Relaxed structures: Ba3Lu2O7

Hydrostatic pressure was applied to Ba3Lu2O7. The atoms and the lattice relaxed at each pressure.

Ba3Lu2O7 (I4/mmm), relaxed in r2SCAN+SOC (our DFT code):
{"group": "I4/mmm", "cell": {"a": 4.273, "c": 21.856}, "sites": [["Ba", "2a", 0, 0, 0], ["Ba", "4e", 0, 0, 0.1847], ["Lu", "4e", 0, 0, 0.402], ["O", "2b", 0, 0, 0.5], ["O", "4e", 0, 0, 0.3031], ["O", "8g", 0, 0.5, 0.0974]]}

Ba3Lu2O7 (I4/mmm), at 3 GPa, relaxed in r2SCAN (our DFT code):
{"group": "I4/mmm", "cell": {"a": 4.241, "c": 21.669}, "sites": [["Ba", "2a", 0, 0, 0], ["Ba", "4e", 0, 0, 0.1848], ["Lu", "4e", 0, 0, 0.4017], ["O", "2b", 0, 0, 0.5], ["O", "4e", 0, 0, 0.3024], ["O", "8g", 0, 0.5, 0.0974]]}

Ba3Lu2O7 (I4/mmm), at 3 GPa, relaxed in PBEsol (our DFT code):
{"group": "I4/mmm", "cell": {"a": 4.217, "c": 21.453}, "sites": [["Ba", "2a", 0, 0, 0], ["Ba", "4e", 0, 0, 0.1848], ["Lu", "4e", 0, 0, 0.4013], ["O", "2b", 0, 0, 0.5], ["O", "4e", 0, 0, 0.3015], ["O", "8g", 0, 0.5, 0.0976]]}

Ba3Lu2O7 (I4/mmm), at 3 GPa, relaxed in SG4 (VASP):
{"group": "I4/mmm", "cell": {"a": 4.234, "c": 21.469}, "sites": [["Ba", "2a", 0, 0, 0], ["Ba", "4e", 0, 0, 0.1846], ["Lu", "4e", 0, 0, 0.4011], ["O", "2b", 0, 0, 0.5], ["O", "4e", 0, 0, 0.3009], ["O", "8g", 0, 0.5, 0.0979]]}

Ba3Lu2O7 (I4/mmm), at 3 GPa, relaxed in r2SCAN+SOC (our DFT code):
{"group": "I4/mmm", "cell": {"a": 4.235, "c": 21.662}, "sites": [["Ba", "2a", 0, 0, 0], ["Ba", "4e", 0, 0, 0.1849], ["Lu", "4e", 0, 0, 0.4018], ["O", "2b", 0, 0, 0.5], ["O", "4e", 0, 0, 0.3027], ["O", "8g", 0, 0.5, 0.0973]]}

Ba3Lu2O7 (I4/mmm), at 3 GPa, relaxed in HSE06 (our DFT code):
{"group": "I4/mmm", "cell": {"a": 4.276, "c": 21.517}, "sites": [["Ba", "2a", 0, 0, 0], ["Ba", "4e", 0, 0, 0.1841], ["Lu", "4e", 0, 0, 0.4009], ["O", "2b", 0, 0, 0.5], ["O", "4e", 0, 0, 0.3009], ["O", "8g", 0, 0.5, 0.0981]]}

Ba3Lu2O7 (I4/mmm), at 6 GPa, relaxed in r2SCAN (our DFT code):
{"group": "I4/mmm", "cell": {"a": 4.207, "c": 21.498}, "sites": [["Ba", "2a", 0, 0, 0], ["Ba", "4e", 0, 0, 0.185], ["Lu", "4e", 0, 0, 0.4016], ["O", "2b", 0, 0, 0.5], ["O", "4e", 0, 0, 0.302], ["O", "8g", 0, 0.5, 0.0972]]}

Ba3Lu2O7 (I4/mmm), at 6 GPa, relaxed in PBEsol (our DFT code):
{"group": "I4/mmm", "cell": {"a": 4.183, "c": 21.288}, "sites": [["Ba", "2a", 0, 0, 0], ["Ba", "4e", 0, 0, 0.1849], ["Lu", "4e", 0, 0, 0.4012], ["O", "2b", 0, 0, 0.5], ["O", "4e", 0, 0, 0.3012], ["O", "8g", 0, 0.5, 0.0974]]}

Ba3Lu2O7 (I4/mmm), at 6 GPa, relaxed in SG4 (VASP):
{"group": "I4/mmm", "cell": {"a": 4.198, "c": 21.295}, "sites": [["Ba", "2a", 0, 0, 0], ["Ba", "4e", 0, 0, 0.1847], ["Lu", "4e", 0, 0, 0.401], ["O", "2b", 0, 0, 0.5], ["O", "4e", 0, 0, 0.3005], ["O", "8g", 0, 0.5, 0.0976]]}

Ba3Lu2O7 (I4/mmm), at 6 GPa, relaxed in r2SCAN+SOC (our DFT code):
{"group": "I4/mmm", "cell": {"a": 4.201, "c": 21.492}, "sites": [["Ba", "2a", 0, 0, 0], ["Ba", "4e", 0, 0, 0.1851], ["Lu", "4e", 0, 0, 0.4017], ["O", "2b", 0, 0, 0.5], ["O", "4e", 0, 0, 0.3023], ["O", "8g", 0, 0.5, 0.0972]]}

Ba3Lu2O7 (I4/mmm), at 6 GPa, relaxed in HSE06 (our DFT code):
{"group": "I4/mmm", "cell": {"a": 4.238, "c": 21.345}, "sites": [["Ba", "2a", 0, 0, 0], ["Ba", "4e", 0, 0, 0.1842], ["Lu", "4e", 0, 0, 0.4008], ["O", "2b", 0, 0, 0.5], ["O", "4e", 0, 0, 0.3006], ["O", "8g", 0, 0.5, 0.0978]]}

Ba3Lu2O7 (I4/mmm), at 12 GPa, relaxed in r2SCAN (our DFT code):
{"group": "I4/mmm", "cell": {"a": 4.148, "c": 21.206}, "sites": [["Ba", "2a", 0, 0, 0], ["Ba", "4e", 0, 0, 0.1853], ["Lu", "4e", 0, 0, 0.4014], ["O", "2b", 0, 0, 0.5], ["O", "4e", 0, 0, 0.3014], ["O", "8g", 0, 0.5, 0.0969]]}

Ba3Lu2O7 (I4/mmm), at 12 GPa, relaxed in PBEsol (our DFT code):
{"group": "I4/mmm", "cell": {"a": 4.125, "c": 21.001}, "sites": [["Ba", "2a", 0, 0, 0], ["Ba", "4e", 0, 0, 0.185], ["Lu", "4e", 0, 0, 0.401], ["O", "2b", 0, 0, 0.5], ["O", "4e", 0, 0, 0.3006], ["O", "8g", 0, 0.5, 0.097]]}

Ba3Lu2O7 (I4/mmm), at 12 GPa, relaxed in SG4 (VASP):
{"group": "I4/mmm", "cell": {"a": 4.138, "c": 20.997}, "sites": [["Ba", "2a", 0, 0, 0], ["Ba", "4e", 0, 0, 0.1848], ["Lu", "4e", 0, 0, 0.4008], ["O", "2b", 0, 0, 0.5], ["O", "4e", 0, 0, 0.3], ["O", "8g", 0, 0.5, 0.0971]]}

Ba3Lu2O7 (I4/mmm), at 12 GPa, relaxed in r2SCAN+SOC (our DFT code):
{"group": "I4/mmm", "cell": {"a": 4.143, "c": 21.202}, "sites": [["Ba", "2a", 0, 0, 0], ["Ba", "4e", 0, 0, 0.1854], ["Lu", "4e", 0, 0, 0.4015], ["O", "2b", 0, 0, 0.5], ["O", "4e", 0, 0, 0.3017], ["O", "8g", 0, 0.5, 0.0969]]}

Ba3Lu2O7 (I4/mmm), at 12 GPa, relaxed in HSE06 (our DFT code):
{"group": "I4/mmm", "cell": {"a": 4.175, "c": 21.049}, "sites": [["Ba", "2a", 0, 0, 0], ["Ba", "4e", 0, 0, 0.1844], ["Lu", "4e", 0, 0, 0.4007], ["O", "2b", 0, 0, 0.5], ["O", "4e", 0, 0, 0.3], ["O", "8g", 0, 0.5, 0.0974]]}
